Relaxed structures: MgSnGeO5

In MgSnGeO5, one O atom in 30 (site 6 of 6) was replaced by N or F. All runs used one cell of 48 atoms, in which the atoms and the lattice relaxed.

MgSnGeO5 (Amm2), relaxed in PBE:
{"group": "Amm2", "cell": {"a": 10.081, "b": 3.854, "c": 10.128}, "sites": [["Ge", "4c", 0.179, 0, 0.132], ["Mg", "2a", 0, 0, 0.8074], ["Mg", "2b", 0.5, 0, 0.1884], ["O", "2a", 0, 0, 0.2175], ["O", "2b", 0.5, 0, 0.7803], ["O", "4c", 0.1284, 0, 0.9594], ["O", "4c", 0.1804, 0, 0.6858], ["O", "4c", 0.2984, 0, 0.3011], ["O", "4c", 0.3551, 0, 0.059], ["Sn", "4c", 0.3086, 0, 0.8659]]}

N substituting for O (site 6 of 6) in MgSnGeO5 (Amm2), 1 in 30, spin-polarized, relaxed in r2SCAN:
48
Lattice="0.0104 5.7025 5.0039 0.0104 -5.7025 5.0039 10.0197 0 0.0206" pbc="T T T"
O 6.421 0 0.598
N 3.491 0 0.683
Ge 1.611 0 1.224
Ge 8.174 0 1.32
O 8.171 -1.925 1.832
O 8.171 1.925 1.832
O 1.811 -1.696 1.96
Mg 5.057 0 2.025
O 1.811 1.696 1.96
O 9.886 0 2.136
O 5.054 -2.062 2.819
O 5.054 2.062 2.819
O 7.013 0 3.016
Mg 0.017 -1.883 3.091
Mg 0.017 1.883 3.091
O 3.658 0 3.51
Sn 6.939 -1.93 3.64
Sn 6.939 1.93 3.64
Sn 3.135 -1.879 3.685
Sn 3.135 1.879 3.685
O 8.74 -1.941 4.589
O 1.314 -1.786 4.616
O 1.314 1.786 4.616
O 8.74 1.941 4.589
O 3.524 -2.141 5.641
O 6.484 -1.852 5.575
O 6.484 1.852 5.575
O 3.524 2.141 5.641
Ge 1.804 -1.86 6.343
Ge 8.234 -1.897 6.315
Ge 1.804 1.86 6.343
Ge 8.234 1.897 6.315
Mg 5.027 -1.886 6.835
O 1.883 0 6.816
O 8.286 0 6.807
Mg 5.027 1.886 6.835
O 0.059 -1.936 7.143
O 0.059 1.936 7.143
O 4.996 0 7.78
O 2.848 -1.923 8.035
O 7.126 -1.862 8.007
O 2.848 1.923 8.035
O 7.126 1.862 8.007
Mg 9.979 0 8.051
Sn 3.084 0 8.658
Sn 6.914 0 8.67
O 1.22 0 9.515
O 8.706 0 9.6

N substituting for O (site 6 of 6) in MgSnGeO5 (Amm2), 1 in 30, spin-polarized, relaxed in PBE:
48
Lattice="0.0109 5.7918 5.0763 0.0109 -5.7918 5.0763 10.1408 0 0.0217" pbc="T T T"
O 6.498 0 0.605
N 3.538 0 0.693
Ge 1.646 0 1.241
Ge 8.271 0 1.335
O 8.276 -1.97 1.876
O 8.276 1.97 1.876
O 1.831 -1.699 2.01
Mg 5.12 0 2.048
O 1.831 1.699 2.01
O 9.989 0 2.171
O 5.116 -2.092 2.844
O 5.116 2.092 2.844
O 7.091 0 3.048
Mg 0.017 -1.912 3.132
Mg 0.017 1.912 3.132
O 3.744 0 3.569
Sn 7.017 -1.962 3.691
Sn 3.175 -1.897 3.74
Sn 3.175 1.897 3.74
Sn 7.017 1.962 3.691
O 8.841 -1.978 4.651
O 1.33 -1.793 4.68
O 1.33 1.793 4.68
O 8.841 1.978 4.651
O 6.554 -1.878 5.649
O 6.554 1.878 5.649
O 3.566 -2.168 5.721
O 3.566 2.168 5.721
Ge 1.829 -1.869 6.429
Ge 8.32 -1.927 6.398
Ge 1.829 1.869 6.429
Ge 8.32 1.927 6.398
Mg 5.084 -1.916 6.938
O 1.905 0 6.937
O 8.396 0 6.923
Mg 5.084 1.916 6.938
O 0.076 -1.967 7.256
O 0.076 1.967 7.256
O 5.054 0 7.883
O 2.901 -1.957 8.147
O 7.184 -1.887 8.115
O 7.184 1.887 8.115
O 2.901 1.957 8.147
Mg 10.105 0 8.173
Sn 3.129 0 8.794
Sn 6.996 0 8.798
O 1.238 0 9.656
O 8.81 0 9.736

F substituting for O (site 6 of 6) in MgSnGeO5 (Amm2), 1 in 30, relaxed in r2SCAN:
48
Lattice="-0.016 5.7305 4.9947 -0.016 -5.7305 4.9947 10.0649 0 -0.0318" pbc="T T T"
F 3.923 0 0.401
O 6.52 0 0.566
Ge 8.226 0 1.312
Ge 1.579 0 1.435
O 1.781 -1.906 1.809
O 8.229 -1.908 1.84
O 1.781 1.906 1.809
O 8.229 1.908 1.84
Mg 5.112 0 1.914
O 9.995 0 2.208
O 5.017 -1.897 2.777
O 3.007 0 2.831
O 5.017 1.897 2.777
O 7.023 0 3.017
Mg 10.011 -1.962 3.072
Mg 10.011 1.962 3.072
Sn 3.1 -1.893 3.625
Sn 6.937 -1.915 3.644
Sn 3.1 1.893 3.625
Sn 6.937 1.915 3.644
O 1.284 -1.855 4.548
O 1.284 1.855 4.548
O 8.741 -1.924 4.584
O 8.741 1.924 4.584
O 3.526 -1.896 5.577
O 6.47 -1.915 5.576
O 3.526 1.896 5.577
O 6.47 1.915 5.576
Ge 1.747 -1.915 6.288
Ge 8.228 -1.91 6.309
Ge 1.747 1.915 6.288
Ge 8.228 1.91 6.309
O 1.786 0 6.843
O 8.215 0 6.832
Mg 5.01 -1.92 6.853
Mg 5.01 1.92 6.853
O 10.041 -1.898 7.135
O 10.041 1.898 7.135
O 5.016 0 7.747
O 2.984 -1.927 8.026
O 7.027 -1.91 8.012
O 2.984 1.927 8.026
O 7.027 1.91 8.012
Mg -0.009 0 8.092
Sn 3.105 0 8.522
Sn 6.953 0 8.617
O 8.779 0 9.586
O 1.425 0 9.65

F substituting for O (site 6 of 6) in MgSnGeO5 (Amm2), 1 in 30, relaxed in PBE:
48
Lattice="-0.0138 5.8113 5.0694 -0.0138 -5.8113 5.0694 10.1923 0 -0.0274" pbc="T T T"
F 3.981 0 0.41
O 6.605 0 0.576
Ge 8.331 0 1.326
Ge 1.607 0 1.459
O 1.803 -1.932 1.857
O 8.34 -1.934 1.889
Mg 5.182 0 1.945
O 1.803 1.932 1.857
O 8.34 1.934 1.889
O 10.129 0 2.25
O 5.081 -1.922 2.815
O 5.081 1.922 2.815
O 3.056 0 2.876
Mg 10.141 -1.993 3.123
O 7.095 0 3.06
Mg 10.141 1.993 3.123
Sn 3.142 -1.923 3.683
Sn 7.024 -1.942 3.704
Sn 3.142 1.923 3.683
Sn 7.024 1.942 3.704
O 1.302 -1.887 4.616
O 1.302 1.887 4.616
O 8.851 -1.955 4.653
O 8.851 1.955 4.653
O 3.577 -1.923 5.657
O 6.55 -1.943 5.659
O 3.577 1.923 5.657
O 6.55 1.943 5.659
Ge 1.778 -1.943 6.379
Ge 8.328 -1.939 6.401
Ge 1.778 1.943 6.379
Ge 8.328 1.939 6.401
Mg 5.075 -1.947 6.957
O 1.807 0 6.964
O 8.326 0 6.954
Mg 5.075 1.947 6.957
O -0.019 -1.925 7.28
O -0.019 1.925 7.28
O 5.08 0 7.856
O 3.046 -1.953 8.135
O 7.096 -1.937 8.126
O 7.096 1.937 8.126
O 3.046 1.953 8.135
Mg -0.008 0 8.205
Sn 3.151 0 8.653
Sn 7.042 0 8.751
O 8.894 0 9.726
O 1.451 0 9.798
